Relaxed structures: ScGa2AlN4

Biaxial strain was applied to ScGa2AlN4 in the (110) plane. Positive strain is tensile. The atoms and the rest of the lattice relaxed, so that the only stress is the imposed one.

ScGa2AlN4 (P-4m2), relaxed in optB88-vdW (VASP):
{"group": "P-4m2", "cell": {"a": 3.247, "c": 9.174}, "sites": [["Al", "1b", 0.5, 0.5, 0], ["Ga", "2e", 0, 0, 0.2357], ["N", "2g", 0, 0.5, 0.3594], ["N", "2g", 0, 0.5, 0.8888], ["Sc", "1c", 0.5, 0.5, 0.5]]}

ScGa2AlN4 (P-4m2), -1% biaxial strain in the (110) plane, relaxed in r2SCAN (VASP):
{"group": "C222", "cell": {"a": 4.523, "b": 4.622, "c": 9.034}, "sites": [["Al", "2b", 0, 0.5, 0], ["Ga", "4i", 0, 0, 0.2344], ["N", "4k", 0.25, 0.25, 0.1108], ["N", "4k", 0.25, 0.25, 0.6424], ["Sc", "2c", 0, 0.5, 0.5]]}

ScGa2AlN4 (P-4m2), -1% biaxial strain in the (110) plane, relaxed in PBEsol (Quantum ESPRESSO):
{"group": "C222", "cell": {"a": 4.514, "b": 4.615, "c": 9.008}, "sites": [["Al", "2b", 0, 0.5, 0], ["Ga", "4i", 0, 0, 0.2359], ["N", "4k", 0.25, 0.25, 0.1121], ["N", "4k", 0.25, 0.25, 0.6408], ["Sc", "2c", 0, 0.5, 0.5]]}

ScGa2AlN4 (P-4m2), -1% biaxial strain in the (110) plane, relaxed in optB88-vdW (VASP):
{"group": "C222", "cell": {"a": 4.547, "b": 4.646, "c": 9.083}, "sites": [["Al", "2b", 0, 0.5, 0], ["Ga", "4i", 0, 0, 0.2355], ["N", "4k", 0.25, 0.25, 0.111], ["N", "4k", 0.25, 0.25, 0.6408], ["Sc", "2c", 0, 0.5, 0.5]]}

ScGa2AlN4 (P-4m2), -2% biaxial strain in the (110) plane, relaxed in r2SCAN (VASP):
{"group": "C222", "cell": {"a": 4.477, "b": 4.673, "c": 8.942}, "sites": [["Al", "2b", 0, 0.5, 0], ["Ga", "4i", 0, 0, 0.2342], ["N", "4k", 0.25, 0.25, 0.1106], ["N", "4k", 0.25, 0.25, 0.6427], ["Sc", "2c", 0, 0.5, 0.5]]}

ScGa2AlN4 (P-4m2), -2% biaxial strain in the (110) plane, relaxed in PBEsol (Quantum ESPRESSO):
{"group": "C222", "cell": {"a": 4.469, "b": 4.668, "c": 8.917}, "sites": [["Al", "2b", 0, 0.5, 0], ["Ga", "4i", 0, 0, 0.2357], ["N", "4k", 0.25, 0.25, 0.1119], ["N", "4k", 0.25, 0.25, 0.641], ["Sc", "2c", 0, 0.5, 0.5]]}

ScGa2AlN4 (P-4m2), -2% biaxial strain in the (110) plane, relaxed in optB88-vdW (VASP):
{"group": "C222", "cell": {"a": 4.501, "b": 4.698, "c": 8.991}, "sites": [["Al", "2b", 0, 0.5, 0], ["Ga", "4i", 0, 0, 0.2354], ["N", "4k", 0.25, 0.25, 0.1108], ["N", "4k", 0.25, 0.25, 0.641], ["Sc", "2c", 0, 0.5, 0.5]]}

ScGa2AlN4 (P-4m2), -3% biaxial strain in the (110) plane, relaxed in r2SCAN (VASP):
{"group": "C222", "cell": {"a": 4.431, "b": 4.723, "c": 8.851}, "sites": [["Al", "2b", 0, 0.5, 0], ["Ga", "4i", 0, 0, 0.234], ["N", "4k", 0.25, 0.25, 0.1104], ["N", "4k", 0.25, 0.25, 0.6429], ["Sc", "2c", 0, 0.5, 0.5]]}

ScGa2AlN4 (P-4m2), -3% biaxial strain in the (110) plane, relaxed in PBEsol (Quantum ESPRESSO):
{"group": "C222", "cell": {"a": 4.423, "b": 4.719, "c": 8.826}, "sites": [["Al", "2b", 0, 0.5, 0], ["Ga", "4i", 0, 0, 0.2356], ["N", "4k", 0.25, 0.25, 0.1118], ["N", "4k", 0.25, 0.25, 0.6412], ["Sc", "2c", 0, 0.5, 0.5]]}

ScGa2AlN4 (P-4m2), -3% biaxial strain in the (110) plane, relaxed in optB88-vdW (VASP):
{"group": "C222", "cell": {"a": 4.455, "b": 4.747, "c": 8.899}, "sites": [["Al", "2b", 0, 0.5, 0], ["Ga", "4i", 0, 0, 0.2353], ["N", "4k", 0.25, 0.25, 0.1107], ["N", "4k", 0.25, 0.25, 0.6412], ["Sc", "2c", 0, 0.5, 0.5]]}

ScGa2AlN4 (P-4m2), -3% biaxial strain in the (110) plane, other dimensions held, relaxed in r2SCAN (VASP):
{"group": "C222", "cell": {"a": 4.431, "b": 4.568, "c": 8.851}, "sites": [["Al", "2b", 0, 0.5, 0], ["Ga", "4i", 0, 0, 0.2341], ["N", "4k", 0.25, 0.25, 0.1106], ["N", "4k", 0.25, 0.25, 0.6431], ["Sc", "2c", 0, 0.5, 0.5]]}

ScGa2AlN4 (P-4m2), -3% biaxial strain in the (110) plane, other dimensions held, relaxed in PBEsol (Quantum ESPRESSO):
{"group": "C222", "cell": {"a": 4.423, "b": 4.56, "c": 8.826}, "sites": [["Al", "2b", 0, 0.5, 0], ["Ga", "4i", 0, 0, 0.2355], ["N", "4k", 0.25, 0.25, 0.1119], ["N", "4k", 0.25, 0.25, 0.6415], ["Sc", "2c", 0, 0.5, 0.5]]}

ScGa2AlN4 (P-4m2), -3% biaxial strain in the (110) plane, other dimensions held, relaxed in optB88-vdW (VASP):
{"group": "C222", "cell": {"a": 4.455, "b": 4.592, "c": 8.899}, "sites": [["Al", "2b", 0, 0.5, 0], ["Ga", "4i", 0, 0, 0.2352], ["N", "4k", 0.25, 0.25, 0.1108], ["N", "4k", 0.25, 0.25, 0.6416], ["Sc", "2c", 0, 0.5, 0.5]]}
